Relaxed structures: Al3P2As

Films of Al3P2As with (100) faces were cut to different thicknesses. Each has the bulk's composition, and bare surfaces. Indices refer to the conventional cell of the ordered crystal (Imm2). On the cubic axes of the simpler crystal in which P and As aren't told apart, (100) is of the type {110}. The in-plane lattice was held at the bulk's, and all atoms relaxed.

The (100) surface of Al3P2As (Imm2), 3.9 Å film, relaxed in PBEsol (GPAW):
12
Lattice="11.76 0 0 0 5.5403 0 0 0 14.9597" pbc="T T F"
As 0 3.918 6.163
P 3.941 3.921 6.364
P 7.819 3.921 6.364
Al 1.984 2.994 7.227
Al 9.776 2.994 7.227
Al 5.88 3.027 7.307
Al 3.896 0.224 7.733
Al 7.864 0.224 7.733
Al 0 0.257 7.653
P 1.939 1.151 8.595
P 9.821 1.151 8.595
As 5.88 1.148 8.797

The (100) surface of Al3P2As (Imm2), 5.9 Å film, relaxed in PBEsol (GPAW):
18
Lattice="11.76 0 0 0 5.5403 0 0 0 16.9194" pbc="T T F"
As 0 4.181 6.229
P 3.909 4.159 6.332
P 7.851 4.159 6.332
Al 1.993 2.958 6.887
Al 5.88 3.043 6.873
Al 9.767 2.958 6.887
P 1.957 1.185 8.46
As 5.88 1.176 8.46
P 9.803 1.185 8.46
Al 0 5.329 8.46
Al 3.867 5.268 8.46
Al 7.893 5.268 8.46
Al 1.993 2.958 10.033
Al 5.88 3.043 10.046
Al 9.767 2.958 10.033
P 3.909 4.159 10.587
P 7.851 4.159 10.587
As 0 4.181 10.691

The (100) surface of Al3P2As (Imm2), 7.8 Å film, relaxed in PBEsol (GPAW):
24
Lattice="11.76 0 0 0 5.5403 0 0 0 18.8791" pbc="T T F"
As 0 4.17 6.191
P 3.913 4.162 6.326
P 7.847 4.162 6.326
Al 1.992 3.032 7.005
Al 9.768 3.032 7.005
Al 5.88 3.103 6.99
Al 0 5.442 8.303
Al 3.874 5.36 8.353
Al 7.886 5.36 8.353
P 1.965 1.243 8.514
As 5.88 1.241 8.527
P 9.795 1.243 8.514
As 0 4.011 10.352
P 3.915 4.014 10.365
P 7.845 4.014 10.365
Al 2.006 2.59 10.526
Al 9.754 2.59 10.526
Al 5.88 2.671 10.577
Al 0 0.333 11.889
Al 3.888 0.262 11.874
Al 7.872 0.262 11.874
P 1.967 1.392 12.553
P 9.793 1.392 12.553
As 5.88 1.399 12.688
